Rh2PdAl (Fm-3m)

This crystal was modelled from Rh2NiAl (Fm-3m) by replacing Ni by Pd.

How was it computed?
r2SCAN: meta-GGA DFT (our DFT code), gave the structure
HSE06: hybrid DFT (our DFT code), relaxed for itself
MACE-MPA-0: machine-learned potential, relaxed for itself
SCAN: meta-GGA DFT (VASP), relaxed for itself

Computing times, on virtual CPUs of a shared AMD EPYC server
Method | k-points | One run
r2SCAN (our DFT code) | 10×10×10 | 19 s on 1 CPU
r2SCAN (GPAW) | 10×10×10 | not given
TM (VASP) | 10×10×10 | not given
SCAN (VASP) | 10×10×10 | not given
HSE06 (our DFT code) | 8×8×8 | 32 s on 2 CPUs
RPA@PBEsol (VASP) | n/a | not given
MACE-MPA-0 | n/a | under 1 s on 1 CPU
One run is the wall time to compute the 4-atom cell from scratch, at fixed geometry with those k-points, plus any analysis of its bands, orbitals and charges, which differs between methods. The RPA's time for a cell covers about twenty starts of its program, on the primitive cell and several k-meshes, which count as one run.

A machine-learned potential finds that this structure, once disturbed, distorts and gains at least 55 meV per atom. The Fermi velocity is from interpolated bands, which at times puts it 10 to 20% too low. HSE06 tends to make a metal's bands too wide and its moments too large, so a GGA is often nearer to measurement. The density of states is a broadened average over interpolated bands, and can be 20% or more from the value at the Fermi level itself.

Where are the atoms?
The crystal is cubic (Fm-3m). Its primitive cell in POSCAR format:
Rh2PdAl
1.0
0 3.0407 3.0407
3.0407 0 3.0407
3.0407 3.0407 0
Al Pd Rh
1 1 2
Direct
0.5 0.5 0.5
0 0 0
0.25 0.25 0.25
0.75 0.75 0.75

What does the calculation predict?
Property | Method and value
Formation energy (eV/atom) | r2SCAN gives −0.389, HSE06 gives −0.483, MACE-MPA-0 gives −0.397, SCAN gives −0.434
Volume per atom (Å³) | r2SCAN gives 14.06, HSE06 gives 13.93, MACE-MPA-0 gives 14.52, SCAN gives 13.86
Density of states at E_F (states/eV per atom) | r2SCAN gives 1.50, HSE06 gives 1.16, SCAN gives 1.45
Highest phonon at Γ (cm⁻¹) | r2SCAN gives 255, HSE06 gives 252, MACE-MPA-0 gives 223
Mean Fermi velocity (10⁵ m/s) | r2SCAN gives 2.0, HSE06 gives 2.4, SCAN gives 2.0

It has no band gap in r2SCAN, and the states at the Fermi level are mainly Rh d and Pd d. It has none in HSE06 either.

What is known of its stability?
At 0 K, r2SCAN finds no imaginary vibration at the zone centre, though PBEsol in our DFT code finds it unstable against strain. The RPA's numerical error is about 5 meV per atom in a crystal with a clear gap and 15 in one without (40 in a magnetic metal), or at times three times that, so it doesn't resolve smaller differences. In RPA@PBEsol (VASP), at the r2SCAN geometry and so with some strain energy, this crystal's formation energy from the elements is −0.381 eV/atom.